Relaxed structures: LaO

Films of LaO were cut with (001) or (110) faces. Each has the bulk's composition, and bare surfaces. The in-plane lattice was held at the bulk's, and all atoms relaxed.

LaO (I-43m), relaxed in r2SCAN:
{"group": "I-43m", "cell": {"a": 7.475}, "sites": [["La", "8c", 0.176, 0.176, 0.824], ["O", "8c", 0.1423, 0.1423, 0.1423]]}

LaO (I-43m), relaxed in PBEsol:
{"group": "I-43m", "cell": {"a": 7.4}, "sites": [["La", "8c", 0.1765, 0.1765, 0.8235], ["O", "8c", 0.1422, 0.1422, 0.1422]]}

LaO (I-43m), relaxed in r2SCAN+D3(BJ)-ATM:
{"group": "I-43m", "cell": {"a": 7.457}, "sites": [["La", "8c", 0.1762, 0.1762, 0.8238], ["O", "8c", 0.1423, 0.1423, 0.1423]]}

The (001) surface of LaO (I-43m), 11.1 Å film, relaxed in r2SCAN:
24
Lattice="7.4756 0 0 0 7.4756 0 0 0 21.9966" pbc="T T F"
O 1.011 1.011 6.659
O 6.465 6.465 6.659
La 6.233 1.243 6.896
La 1.243 6.233 6.896
La 2.393 2.393 7.881
La 5.083 5.083 7.881
O 4.78 2.695 7.954
O 2.695 4.78 7.954
O 2.674 2.674 10.18
O 4.802 4.802 10.18
La 5.07 2.406 10.453
La 2.406 5.07 10.453
La 1.332 1.332 11.544
La 6.144 6.144 11.544
O 6.412 1.064 11.817
O 1.064 6.412 11.817
O 1.042 1.042 14.043
O 6.433 6.433 14.043
La 6.13 1.345 14.116
La 1.345 6.13 14.116
La 2.495 2.495 15.101
La 4.981 4.981 15.101
O 4.748 2.727 15.337
O 2.727 4.748 15.337

The (001) surface of LaO (I-43m), 11.1 Å film, relaxed in PBEsol:
24
Lattice="7.4 0 0 0 7.4 0 0 0 21.9966" pbc="T T F"
O 0.996 0.996 6.7
O 6.404 6.404 6.7
La 6.161 1.239 6.921
La 1.239 6.161 6.921
La 2.367 2.367 7.905
La 5.033 5.033 7.905
O 4.735 2.665 8.001
O 2.665 4.735 8.001
O 2.647 2.647 10.188
O 4.753 4.753 10.188
La 5.021 2.379 10.457
La 2.379 5.021 10.457
La 1.321 1.321 11.54
La 6.079 6.079 11.54
O 6.347 1.053 11.809
O 1.053 6.347 11.809
O 1.035 1.035 13.996
O 6.365 6.365 13.996
La 6.067 1.333 14.092
La 1.333 6.067 14.092
La 2.461 2.461 15.076
La 4.939 4.939 15.076
O 4.696 2.704 15.297
O 2.704 4.696 15.297

The (001) surface of LaO (I-43m), 11.1 Å film, relaxed in r2SCAN+D3(BJ)-ATM:
24
Lattice="7.4575 0 0 0 7.4575 0 0 0 21.9966" pbc="T T F"
O 1.01 1.01 6.653
O 6.448 6.448 6.653
La 6.215 1.242 6.894
La 1.242 6.215 6.894
La 2.384 2.384 7.886
La 5.074 5.074 7.886
O 4.769 2.689 7.958
O 2.689 4.769 7.958
O 2.668 2.668 10.183
O 4.789 4.789 10.183
La 5.06 2.398 10.452
La 2.398 5.06 10.452
La 1.331 1.331 11.545
La 6.127 6.127 11.545
O 6.397 1.061 11.814
O 1.061 6.397 11.814
O 1.04 1.04 14.038
O 6.418 6.418 14.038
La 6.113 1.345 14.11
La 1.345 6.113 14.11
La 2.486 2.486 15.103
La 4.971 4.971 15.103
O 4.739 2.719 15.343
O 2.719 4.739 15.343

The (110) surface of LaO (I-43m), 10.5 Å film, relaxed in r2SCAN:
16
Lattice="6.4741 0 0 -2.158 6.1038 0 0 0 21.9263" pbc="T T F"
La 2.811 3.976 6.493
O 1.583 2.239 6.918
O 4.01 3.031 8.147
O 1.521 4.791 8.147
La 2.865 0.895 8.4
La -0.112 3 8.4
O 1.595 2.256 9.87
La 2.989 4.227 10.165
La 0.831 1.175 11.761
O 3.753 5.308 12.056
La 5.023 3.947 13.526
La 2.046 6.052 13.526
O 5.837 1.74 13.779
O -0.306 6.083 13.779
O 3.741 5.291 15.008
La 0.653 0.924 15.433

The (110) surface of LaO (I-43m), 10.5 Å film, relaxed in PBEsol:
16
Lattice="6.4085 0 0 -2.1362 6.042 0 0 0 21.9263" pbc="T T F"
La 2.785 3.938 6.532
O 1.562 2.209 6.954
O 3.964 3.008 8.191
O 1.515 4.74 8.191
La 2.84 0.881 8.42
La -0.116 2.971 8.42
O 1.581 2.236 9.882
La 2.959 4.185 10.174
La 0.823 1.164 11.753
O 3.717 5.257 12.044
La 4.976 3.902 13.506
La 2.02 5.992 13.506
O 5.787 1.719 13.736
O -0.308 6.029 13.736
O 3.698 5.23 14.973
La 0.648 0.917 15.394

The (110) surface of LaO (I-43m), 10.5 Å film, relaxed in r2SCAN+D3(BJ)-ATM:
16
Lattice="6.4584 0 0 -2.1528 6.089 0 0 0 21.9263" pbc="T T F"
La 2.804 3.965 6.492
O 1.577 2.23 6.92
O 4 3.025 8.149
O 1.518 4.78 8.149
La 2.858 0.89 8.407
La -0.114 2.991 8.407
O 1.594 2.254 9.874
La 2.985 4.222 10.163
La 0.833 1.178 11.763
O 3.747 5.299 12.053
La 5.011 3.934 13.519
La 2.039 6.036 13.519
O 5.824 1.735 13.777
O -0.305 6.069 13.777
O 3.729 5.274 15.006
La 0.651 0.92 15.434
